Relaxed structures: Cd3Hg4ZnS8

In Cd3Hg4ZnS8, one Cd atom in 6 (site 3 of 3) was replaced by Ga or Ag. All runs used one cell of 32 atoms, in which the atoms and the lattice relaxed.

Cd3Hg4ZnS8 (Pm), relaxed in r2SCAN+D4:
{"group": "Pm", "cell": {"a": 6.71, "b": 4.102, "c": 14.311, "beta": 90.09}, "sites": [["Cd", "1a", 0.0015, 0, 0.8354], ["Cd", "1b", 0.0028, 0.5, 0.0877], ["Cd", "1b", 0.499, 0.5, 0.4082], ["Hg", "1a", 0.0004, 0, 0.3261], ["Hg", "1a", 0.4982, 0, 0.6683], ["Hg", "1b", 0.0022, 0.5, 0.5818], ["Hg", "1b", 0.5009, 0.5, 0.9281], ["S", "1a", 0.3794, 0, 0.837], ["S", "1a", 0.3813, 0, 0.3198], ["S", "1a", 0.8478, 0, 0.1625], ["S", "1a", 0.8796, 0, 0.669], ["S", "1b", 0.3821, 0.5, 0.5766], ["S", "1b", 0.3833, 0.5, 0.0983], ["S", "1b", 0.8767, 0.5, 0.414], ["S", "1b", 0.8823, 0.5, 0.9205], ["Zn", "1a", 0.4987, 0, 0.1666]]}

Ga substituting for Cd (site 3 of 3) in Cd3Hg4ZnS8 (Pm), 1 in 6, relaxed in r2SCAN:
32
Lattice="6.7043 4.116 -0.0064 -6.7043 4.116 0.0064 -0.0135 4.116 14.404" pbc="T T T"
Cd 0.013 2.058 1.256
Ga 0.04 6.174 1.263
S -2.529 2.058 1.392
S -2.353 6.174 1.431
S 0.974 4.263 2.259
S 0.974 8.085 2.259
Zn -3.307 4.065 2.369
Zn 3.398 4.167 2.363
S -2.621 4.118 4.577
S 4.083 4.114 4.57
Hg -0.062 4.161 4.738
Hg -0.062 8.187 4.738
S -5.92 6.174 5.905
Cd -3.377 6.174 5.878
Cd 3.331 6.174 5.868
S 0.795 6.174 6.014
S -2.569 6.174 8.272
S 4.131 6.174 8.269
Hg -0.01 10.29 8.34
Hg -0.011 6.174 8.484
Hg -3.359 8.234 9.574
Hg 3.345 8.23 9.567
S 0.783 4.079 9.704
S 0.783 8.269 9.704
S -2.57 8.208 12.039
S 4.134 8.256 12.033
Cd -0.033 4.14 12.09
Cd -0.033 8.208 12.09
Hg -3.374 6.174 13.341
S 0.85 6.174 13.299
Hg 3.442 6.174 13.318
S 0.684 10.29 13.459

Ga substituting for Cd (site 3 of 3) in Cd3Hg4ZnS8 (Pm), 1 in 6, relaxed in PBEsol:
32
Lattice="6.6577 4.0842 -0.0045 -6.6577 4.0842 0.0045 -0.0095 4.0842 14.2408" pbc="T T T"
Cd 0.004 2.042 1.234
Ga 0.031 6.126 1.247
S -2.518 2.042 1.38
S -2.369 6.126 1.41
S 0.968 4.21 2.242
S 0.968 8.042 2.242
Zn -3.287 4.047 2.347
Zn 3.371 4.122 2.343
S -2.583 4.087 4.541
S 4.074 4.081 4.537
Hg -0.044 4.121 4.669
Hg -0.044 8.131 4.669
S -5.871 6.126 5.844
Cd -3.349 6.126 5.818
Cd 3.314 6.126 5.81
S 0.797 6.126 5.935
S -2.547 6.126 8.195
S 4.104 6.126 8.194
Hg -0.016 10.21 8.251
Hg -0.01 6.126 8.366
Hg -3.34 8.168 9.473
Hg 3.318 8.168 9.468
S 0.78 4.052 9.578
S 0.78 8.2 9.578
Cd -0.033 4.107 11.944
S -2.55 8.144 11.908
Cd -0.033 8.145 11.944
S 4.108 8.192 11.903
S 0.85 6.126 13.135
Hg -3.351 6.126 13.199
Hg 3.414 6.126 13.173
S 0.699 10.21 13.277

Ga substituting for Cd (site 3 of 3) in Cd3Hg4ZnS8 (Pm), 1 in 6, relaxed in r2SCAN+D4:
32
Lattice="6.6774 4.0976 -0.0055 -6.6774 4.0976 0.0055 -0.0116 4.0976 14.3531" pbc="T T T"
Cd 0.01 2.049 1.257
Ga 0.037 6.146 1.261
S -2.522 2.049 1.386
S -2.347 6.146 1.428
S 0.97 4.243 2.253
S 0.97 8.05 2.253
Zn -3.296 4.049 2.356
Zn 3.382 4.146 2.35
S -2.612 4.1 4.556
S 4.066 4.095 4.551
Hg -0.063 4.144 4.718
Hg -0.063 8.149 4.718
Cd 3.319 6.146 5.846
S -5.893 6.146 5.879
Cd -3.359 6.146 5.857
S 0.792 6.146 5.997
S -2.556 6.146 8.241
S 4.119 6.146 8.236
Hg -0.003 10.244 8.304
Hg -0.007 6.146 8.457
Hg -3.34 8.199 9.541
Hg 3.338 8.191 9.535
S 0.783 4.058 9.673
S 0.783 8.235 9.673
Cd -0.031 4.122 12.048
S -2.56 8.171 11.996
Cd -0.031 8.171 12.048
S 4.118 8.219 11.991
Hg -3.365 6.146 13.294
S 0.849 6.146 13.257
Hg 3.431 6.146 13.279
S 0.68 10.244 13.413

Ag substituting for Cd (site 3 of 3) in Cd3Hg4ZnS8 (Pm), 1 in 6, spin-polarized, relaxed in r2SCAN:
32
Lattice="6.7388 4.0868 0.0094 -6.7388 4.0868 -0.0094 0.0201 4.0868 14.3637" pbc="T T T"
Cd -0.001 2.043 1.259
Ag -0.06 6.13 1.28
S -2.566 2.043 1.404
S -2.582 6.13 1.41
S 1.038 4.108 2.314
S 1.038 8.152 2.314
Zn -3.361 4.103 2.387
Zn 3.378 4.071 2.397
S -2.541 4.085 4.587
Hg 0.037 4.093 4.618
S 4.198 4.088 4.596
Hg 0.037 8.167 4.618
S -5.901 6.13 5.932
Cd -3.354 6.13 5.851
Cd 3.385 6.13 5.866
S 0.838 6.13 5.951
S -2.577 6.13 8.28
Hg -0.026 6.13 8.346
S 4.181 6.13 8.288
Hg 0.003 10.217 8.341
S 0.822 4.089 9.612
Hg -3.347 8.181 9.624
S 0.822 8.171 9.612
Hg 3.392 8.166 9.633
Cd 0.005 4.064 12.012
S -2.539 8.175 12.026
Cd 0.005 8.197 12.012
S 4.199 8.172 12.036
S 0.812 6.13 13.211
S 0.802 10.217 13.256
Hg -3.41 6.13 13.352
Hg 3.379 6.13 13.392

Ag substituting for Cd (site 3 of 3) in Cd3Hg4ZnS8 (Pm), 1 in 6, spin-polarized, relaxed in PBEsol:
32
Lattice="6.677 4.0542 0.006 -6.677 4.0542 -0.006 0.0127 4.0542 14.2183" pbc="T T T"
Cd -0.008 2.027 1.255
Ag -0.062 6.081 1.261
S -2.549 2.027 1.387
S -2.544 6.081 1.394
S 1.01 4.087 2.281
S 1.01 8.075 2.281
Zn 3.338 4.036 2.363
Zn -3.339 4.072 2.357
S -2.518 4.053 4.545
Hg 0.036 4.056 4.575
S 4.159 4.056 4.551
Hg 0.036 8.106 4.575
Cd -3.323 6.081 5.794
Cd 3.349 6.081 5.804
S -5.848 6.081 5.878
S 0.826 6.081 5.89
S -2.549 6.081 8.202
S 4.14 6.081 8.205
Hg -0.018 6.081 8.265
Hg 0 10.135 8.26
S 0.811 4.055 9.519
Hg -3.32 8.114 9.52
S 0.811 8.107 9.519
Hg 3.357 8.103 9.526
Cd 0 4.027 11.898
S -2.522 8.113 11.906
Cd 0 8.135 11.898
S 4.155 8.104 11.912
S 0.797 6.081 13.081
S 0.79 10.135 13.138
Hg -3.374 6.081 13.204
Hg 3.337 6.081 13.248

Ag substituting for Cd (site 3 of 3) in Cd3Hg4ZnS8 (Pm), 1 in 6, spin-polarized, relaxed in r2SCAN+D4:
32
Lattice="6.7144 4.0682 0.0102 -6.7144 4.0682 -0.0102 0.0218 4.0682 14.3102" pbc="T T T"
Cd 0.001 2.034 1.256
Ag -0.064 6.102 1.275
S -2.553 2.034 1.4
S -2.571 6.102 1.407
S 1.038 4.092 2.302
S 1.038 8.113 2.302
Zn -3.346 4.083 2.376
Zn 3.369 4.053 2.386
S -2.53 4.067 4.568
Hg 0.037 4.075 4.597
S 4.185 4.07 4.579
Hg 0.037 8.13 4.597
Cd -3.341 6.102 5.828
Cd 3.373 6.102 5.845
S -5.879 6.102 5.908
S 0.836 6.102 5.93
S -2.569 6.102 8.248
Hg -0.028 6.102 8.314
S 4.165 6.102 8.256
Hg 0.003 10.171 8.306
S 0.819 4.07 9.578
Hg -3.335 8.144 9.59
S 0.819 8.134 9.578
Hg 3.38 8.129 9.6
Cd 0.006 4.044 11.968
S -2.529 8.139 11.983
S 4.185 8.134 11.993
Cd 0.006 8.161 11.968
S 0.81 6.102 13.162
S 0.801 10.171 13.212
Hg -3.394 6.102 13.305
Hg 3.365 6.102 13.346
